Relaxed structures: Rh2NiAl3

Films of Rh2NiAl3 were cut with (110) or (101) faces. Each has the bulk's composition, and bare surfaces. Indices refer to the conventional cell of the ordered crystal (P4/mmm). On the cubic axes of the simpler crystal in which Ni and Rh aren't told apart, (110) is of the type {110} and (101) is of the type {310}. The in-plane lattice was held at the bulk's, and all atoms relaxed.

The (101) surface of Rh2NiAl3 (P4/mmm), 11.2 Å film, relaxed in r2SCAN:
24
Lattice="9.2042 0 0 0 2.9624 0 0 0 23.3171" pbc="T T F"
Al 0.636 1.481 6.647
Rh 5.605 0 6.688
Al 3.762 1.481 7.361
Ni 8.244 0 7.545
Rh 1.842 0 8.283
Al 6.484 1.481 8.421
Al 9.111 1.481 9.309
Rh 4.602 0 9.375
Al 2.714 1.481 10.226
Ni 7.331 0 10.259
Rh 0.834 0 11.165
Al 5.54 1.481 11.213
Al 8.132 1.481 12.104
Rh 3.634 0 12.152
Ni 6.341 0 13.058
Al 1.754 1.481 13.091
Rh 9.07 0 13.942
Al 4.561 1.481 14.008
Al 7.188 1.481 14.896
Rh 2.626 0 15.034
Ni 5.428 0 15.772
Al 0.705 1.481 15.957
Rh 8.067 0 16.629
Al 3.832 1.481 16.67

The (101) surface of Rh2NiAl3 (P4/mmm), 11.2 Å film, relaxed in PBEsol:
24
Lattice="9.2096 0 0 0 2.9546 0 0 0 23.3171" pbc="T T F"
Al 0.643 1.477 6.638
Rh 5.623 0 6.702
Al 3.763 1.477 7.353
Ni 8.244 0 7.545
Rh 1.843 0 8.289
Al 6.488 1.477 8.433
Al 9.121 1.477 9.309
Rh 4.597 0 9.377
Al 2.712 1.477 10.228
Ni 7.336 0 10.267
Rh 0.834 0 11.168
Al 5.54 1.477 11.21
Rh 3.636 0 12.149
Al 8.14 1.477 12.107
Ni 6.344 0 13.05
Al 1.758 1.477 13.089
Rh 9.083 0 13.941
Al 4.559 1.477 14.008
Al 7.192 1.477 14.884
Rh 2.627 0 15.029
Ni 5.436 0 15.772
Al 0.707 1.477 15.964
Rh 8.057 0 16.615
Al 3.827 1.477 16.679
